Relaxed structures: MgZn2S2Se

Films of MgZn2S2Se were cut with (010) or (100) faces. Each has the bulk's composition, and bare surfaces. Indices refer to the conventional cell of the ordered crystal (Imm2). On the tetragonal axes of the simpler crystal in which Mg and Zn aren't told apart, (010) is of the type {100} and (100) is of the type {100}. The in-plane lattice was held at the bulk's, and all atoms relaxed.

MgZn2S2Se (Imm2), relaxed in HSE06 (our DFT code):
{"group": "Imm2", "cell": {"a": 3.943, "b": 3.961, "c": 16.842}, "sites": [["Mg", "2b", 0, 0.5, 0.6605], ["S", "2a", 0, 0, 0.5755], ["S", "2a", 0, 0, 0.9198], ["Se", "2a", 0, 0, 0.2556], ["Zn", "2b", 0, 0.5, 0.3416], ["Zn", "2b", 0, 0.5, 0.997]]}

MgZn2S2Se (Imm2), relaxed in SOGGA (VASP):
{"group": "Imm2", "cell": {"a": 3.888, "b": 3.912, "c": 16.688}, "sites": [["Mg", "2a", 0, 0, 0.6603], ["S", "2b", 0, 0.5, 0.5737], ["S", "2b", 0, 0.5, 0.9199], ["Se", "2b", 0, 0.5, 0.2572], ["Zn", "2a", 0, 0, 0.3426], ["Zn", "2a", 0, 0, 0.9963]]}

MgZn2S2Se (Imm2), relaxed in r2SCAN+D3(BJ)-ATM (our DFT code):
{"group": "Imm2", "cell": {"a": 3.909, "b": 3.928, "c": 16.708}, "sites": [["Mg", "2b", 0, 0.5, 0.6605], ["S", "2a", 0, 0, 0.5748], ["S", "2a", 0, 0, 0.9198], ["Se", "2a", 0, 0, 0.2562], ["Zn", "2b", 0, 0.5, 0.342], ["Zn", "2b", 0, 0.5, 0.9967]]}

The (010) surface of MgZn2S2Se (Imm2), 11.8 Å film, relaxed in HSE06 (our DFT code):
36
Lattice="3.9434 0 0 0 16.8422 0 0 0 22.8074" pbc="T T F"
Se 0 4.335 6.199
S 0 9.617 6.325
S 0 15.569 6.443
Mg 1.972 3.031 6.899
Zn 1.972 8.607 6.885
Zn 1.972 14.516 6.903
Zn 0 5.615 8.263
Mg 0 11.05 8.277
Se 1.972 12.657 8.432
Zn 0 16.765 8.447
S 1.972 1.245 8.517
S 1.972 6.929 8.462
S 0 9.62 10.307
Se 0 4.227 10.363
Zn 1.972 8.28 10.405
S 0 15.425 10.424
Mg 1.972 2.631 10.541
Zn 1.972 14.092 10.472
Zn 0 5.671 12.335
Mg 0 11.052 12.267
S 1.972 7.004 12.383
Se 1.972 12.648 12.444
Zn 0 16.702 12.402
S 1.972 1.199 12.5
S 0 9.666 14.29
S 0 15.35 14.345
Se 0 4.236 14.375
Zn 1.972 8.344 14.361
Mg 1.972 2.629 14.531
Zn 1.972 14.036 14.544
Zn 0 0.185 15.922
Zn 0 6.095 15.904
Mg 0 11.452 15.909
S 1.972 7.148 16.364
S 1.972 1.196 16.482
Se 1.972 12.757 16.608

The (010) surface of MgZn2S2Se (Imm2), 11.8 Å film, relaxed in PBEsol (our DFT code):
36
Lattice="3.9002 0 0 0 16.7259 0 0 0 22.8074" pbc="T T F"
Se 0 4.345 6.214
S 0 9.525 6.333
S 0 15.475 6.492
Mg 1.95 3.039 6.98
Zn 1.95 8.547 6.95
Zn 1.95 14.442 6.993
Zn 0 5.579 8.275
Mg 0 10.959 8.284
S 1.95 6.87 8.492
Se 1.95 12.58 8.482
Zn 0 16.637 8.489
S 1.95 1.214 8.557
S 0 9.52 10.299
Se 0 4.216 10.356
Zn 1.95 8.206 10.408
S 0 15.315 10.441
Zn 1.95 14.004 10.495
Mg 1.95 2.605 10.57
Mg 0 10.968 12.238
Zn 0 5.641 12.313
S 1.95 6.952 12.366
Zn 0 16.569 12.399
S 1.95 1.157 12.509
Se 1.95 12.579 12.451
Se 0 4.217 14.326
Zn 1.95 8.274 14.318
S 0 9.577 14.25
S 0 15.233 14.316
Mg 1.95 2.596 14.524
Zn 1.95 13.942 14.532
Zn 0 6.079 15.814
Mg 0 11.402 15.828
Zn 0 0.184 15.857
S 1.95 7.112 16.315
S 1.95 1.162 16.475
Se 1.95 12.708 16.593

The (010) surface of MgZn2S2Se (Imm2), 11.8 Å film, relaxed in r2SCAN (our DFT code):
36
Lattice="3.9247 0 0 0 16.7711 0 0 0 22.8074" pbc="T T F"
Se 0 4.341 6.214
S 0 9.55 6.337
S 0 15.51 6.465
Mg 1.962 3.024 6.906
Zn 1.962 8.56 6.919
Zn 1.962 14.474 6.945
Zn 0 5.589 8.282
Mg 0 10.997 8.28
Se 1.962 12.61 8.445
S 1.962 1.236 8.525
S 1.962 6.891 8.484
Zn 0 16.693 8.463
S 0 9.566 10.308
Se 0 4.218 10.374
Zn 1.962 8.238 10.409
S 0 15.362 10.427
Mg 1.962 2.619 10.548
Zn 1.962 14.04 10.473
Zn 0 5.655 12.335
Mg 0 11.004 12.259
S 1.962 6.976 12.381
Se 1.962 12.604 12.433
Zn 0 16.623 12.398
S 1.962 1.18 12.499
Zn 1.962 8.307 14.344
S 0 9.621 14.282
S 0 15.277 14.324
Se 0 4.224 14.362
Mg 1.962 2.612 14.527
Zn 1.962 13.975 14.525
Zn 0 0.175 15.888
Zn 0 6.089 15.862
Mg 0 11.41 15.901
S 1.962 7.125 16.342
S 1.962 1.165 16.47
Se 1.962 12.726 16.593

The (010) surface of MgZn2S2Se (Imm2), 11.8 Å film, relaxed in SOGGA (VASP):
36
Lattice="3.8883 0 0 0 16.6879 0 0 0 22.8074" pbc="T T F"
Se 0 4.336 6.209
S 0 9.507 6.33
S 0 15.436 6.505
Mg 1.944 3.057 7.031
Zn 1.944 8.535 6.963
Zn 1.944 14.413 7.026
Zn 0 5.569 8.263
Mg 0 10.929 8.284
S 1.944 6.854 8.493
Se 1.944 12.548 8.506
Zn 0 16.595 8.496
S 1.944 1.205 8.574
Se 0 4.207 10.341
S 0 9.491 10.292
Zn 1.944 8.182 10.407
S 0 15.277 10.447
Zn 1.944 13.973 10.51
Mg 1.944 2.594 10.582
Mg 0 10.938 12.225
Zn 0 5.629 12.297
S 1.944 6.933 12.36
Zn 0 16.526 12.4
S 1.944 1.147 12.516
Se 1.944 12.551 12.466
S 0 9.549 14.233
Se 0 4.204 14.301
Zn 1.944 8.251 14.311
S 0 15.198 14.314
Mg 1.944 2.585 14.523
Zn 1.944 13.913 14.544
Zn 0 0.191 15.844
Zn 0 6.069 15.782
Mg 0 11.401 15.776
S 1.944 7.092 16.302
S 1.944 1.163 16.478
Se 1.944 12.68 16.599

The (010) surface of MgZn2S2Se (Imm2), 11.8 Å film, relaxed in r2SCAN+D3(BJ)-ATM (our DFT code):
36
Lattice="3.9094 0 0 0 16.7087 0 0 0 22.8074" pbc="T T F"
Se 0 4.331 6.22
S 0 9.515 6.342
S 0 15.46 6.471
Mg 1.955 3.014 6.919
Zn 1.955 8.523 6.93
Zn 1.955 14.421 6.957
Zn 0 5.565 8.291
Mg 0 10.953 8.285
S 1.955 1.233 8.538
S 1.955 6.863 8.497
Se 1.955 12.561 8.456
Zn 0 16.632 8.472
S 0 9.53 10.308
Se 0 4.201 10.377
Zn 1.955 8.208 10.414
S 0 15.305 10.428
Zn 1.955 13.989 10.476
Mg 1.955 2.608 10.555
Zn 0 5.634 12.331
Mg 0 10.963 12.252
S 1.955 6.95 12.379
Se 1.955 12.555 12.43
Zn 0 16.562 12.393
S 1.955 1.176 12.499
Zn 1.955 8.277 14.336
S 0 9.588 14.27
S 0 15.217 14.311
Se 0 4.206 14.352
Mg 1.955 2.599 14.522
Zn 1.955 13.919 14.516
Zn 0 6.066 15.85
Zn 0 0.169 15.877
Mg 0 11.368 15.889
S 1.955 7.105 16.336
S 1.955 1.161 16.466
Se 1.955 12.685 16.588

The (100) surface of MgZn2S2Se (Imm2), 11.7 Å film, relaxed in HSE06 (our DFT code):
36
Lattice="16.8422 0 0 0 3.9614 0 0 0 22.7511" pbc="T T F"
Se 12.766 0 6.179
S 1.187 0 6.353
S 7.114 0 6.422
Mg 2.39 1.981 6.73
Zn 13.871 1.981 6.929
Zn 8.115 1.981 6.965
Mg 11.258 0 8.241
Se 4.333 1.981 8.348
Zn 0.01 0 8.351
Zn 5.8 0 8.351
S 9.834 1.981 8.489
S 15.549 1.981 8.502
S 7.132 0 10.348
Se 12.774 0 10.344
S 1.344 0 10.352
Mg 2.783 1.981 10.412
Zn 8.46 1.981 10.446
Zn 14.228 1.981 10.466
Zn 0.039 0 12.305
Zn 5.807 0 12.285
Mg 11.204 0 12.339
Se 4.353 1.981 12.407
S 9.766 1.981 12.399
S 15.553 1.981 12.403
S 7.128 0 14.249
S 1.413 0 14.262
Se 12.754 0 14.403
Zn 8.431 1.981 14.4
Zn 14.221 1.981 14.4
Mg 2.837 1.981 14.51
Zn 5.45 0 15.822
Zn 16.536 0 15.786
Mg 10.811 0 16.021
S 15.535 1.981 16.329
S 9.608 1.981 16.398
Se 4.345 1.981 16.572

The (100) surface of MgZn2S2Se (Imm2), 11.7 Å film, relaxed in PBEsol (our DFT code):
36
Lattice="16.7259 0 0 0 3.9229 0 0 0 22.7511" pbc="T T F"
Se 12.704 0 6.196
S 1.133 0 6.376
S 7.059 0 6.47
Mg 2.356 1.961 6.8
Zn 13.772 1.961 6.999
Zn 8.035 1.961 7.055
Mg 11.192 0 8.251
Zn 0.007 0 8.373
Zn 5.78 0 8.395
Se 4.327 1.961 8.383
S 9.756 1.961 8.539
S 15.45 1.961 8.534
Se 12.712 0 10.342
S 1.313 0 10.352
S 7.086 0 10.364
Mg 2.768 1.961 10.433
Zn 8.393 1.961 10.465
Zn 14.146 1.961 10.471
Zn 0.03 0 12.286
Zn 5.784 0 12.28
Mg 11.131 0 12.318
Se 4.349 1.961 12.409
S 9.676 1.961 12.399
S 15.449 1.961 12.387
S 1.393 0 14.212
S 7.087 0 14.217
Se 12.69 0 14.368
Zn 8.37 1.961 14.378
Zn 14.143 1.961 14.357
Mg 2.829 1.961 14.5
Zn 16.398 0 15.696
Zn 5.409 0 15.752
Mg 10.719 0 15.951
S 15.422 1.961 16.281
S 9.496 1.961 16.375
Se 4.341 1.961 16.555

The (100) surface of MgZn2S2Se (Imm2), 11.7 Å film, relaxed in r2SCAN (our DFT code):
36
Lattice="16.7711 0 0 0 3.9433 0 0 0 22.7511" pbc="T T F"
Se 12.732 0 6.194
S 1.157 0 6.367
S 7.085 0 6.446
Mg 2.373 1.972 6.744
Zn 8.067 1.972 7.009
Zn 13.816 1.972 6.96
Mg 11.217 0 8.25
Zn 0.007 0 8.365
Zn 5.784 0 8.37
Se 4.322 1.972 8.354
S 9.787 1.972 8.51
S 15.487 1.972 8.519
Se 12.731 0 10.349
S 1.328 0 10.356
S 7.101 0 10.355
Mg 2.774 1.972 10.415
Zn 8.418 1.972 10.454
Zn 14.175 1.972 10.468
Zn 0.032 0 12.297
Zn 5.79 0 12.283
Mg 11.16 0 12.336
Se 4.345 1.972 12.402
S 9.714 1.972 12.395
S 15.486 1.972 12.396
S 1.401 0 14.241
S 7.101 0 14.232
Se 12.708 0 14.397
Zn 8.393 1.972 14.386
Zn 14.169 1.972 14.381
Mg 2.831 1.972 14.502
Zn 16.452 0 15.742
Zn 5.431 0 15.791
Mg 10.759 0 16.007
S 15.47 1.972 16.305
S 9.543 1.972 16.384
Se 4.347 1.972 16.557

The (100) surface of MgZn2S2Se (Imm2), 11.7 Å film, relaxed in SOGGA (VASP):
36
Lattice="16.6879 0 0 0 3.9121 0 0 0 22.7511" pbc="T T F"
Se 12.671 0 6.2
S 1.125 0 6.374
S 7.044 0 6.478
Mg 2.342 1.956 6.829
Zn 13.729 1.956 7.023
Zn 8.01 1.956 7.081
Mg 11.167 0 8.254
Zn 0.009 0 8.369
Zn 5.775 0 8.401
Se 4.324 1.956 8.396
S 15.417 1.956 8.541
S 9.734 1.956 8.557
S 1.309 0 10.345
Se 12.687 0 10.338
S 7.074 0 10.367
Mg 2.764 1.956 10.439
Zn 8.375 1.956 10.475
Zn 14.12 1.956 10.472
Zn 0.031 0 12.276
Zn 5.776 0 12.279
Mg 11.108 0 12.312
Se 4.343 1.956 12.413
S 9.653 1.956 12.406
S 15.418 1.956 12.384
S 1.39 0 14.194
S 7.073 0 14.21
Se 12.668 0 14.355
Zn 8.353 1.956 14.382
Zn 14.119 1.956 14.35
Mg 2.823 1.956 14.497
Zn 5.385 0 15.728
Zn 16.354 0 15.67
Mg 10.686 0 15.922
S 15.388 1.956 16.273
S 9.469 1.956 16.377
Se 4.327 1.956 16.551

The (100) surface of MgZn2S2Se (Imm2), 11.7 Å film, relaxed in r2SCAN+D3(BJ)-ATM (our DFT code):
36
Lattice="16.7087 0 0 0 3.9284 0 0 0 22.7511" pbc="T T F"
Se 12.682 0 6.201
S 1.143 0 6.372
S 7.056 0 6.452
Mg 2.363 1.964 6.755
Zn 8.04 1.964 7.021
Zn 13.767 1.964 6.973
Mg 11.179 0 8.257
Zn 0.008 0 8.374
Zn 5.764 0 8.377
Se 4.304 1.964 8.365
S 9.754 1.964 8.523
S 15.43 1.964 8.532
S 1.324 0 10.357
S 7.076 0 10.355
Se 12.682 0 10.352
Mg 2.764 1.964 10.42
Zn 8.387 1.964 10.458
Zn 14.122 1.964 10.475
Zn 0.033 0 12.293
Zn 5.768 0 12.276
Mg 11.118 0 12.331
Se 4.328 1.964 12.399
S 9.679 1.964 12.394
S 15.43 1.964 12.396
S 1.4 0 14.228
S 7.076 0 14.219
Se 12.659 0 14.386
Zn 8.363 1.964 14.377
Zn 14.118 1.964 14.374
Mg 2.824 1.964 14.494
Zn 16.395 0 15.73
Zn 5.413 0 15.778
Mg 10.717 0 15.996
S 15.411 1.964 16.3
S 9.498 1.964 16.379
Se 4.328 1.964 16.551
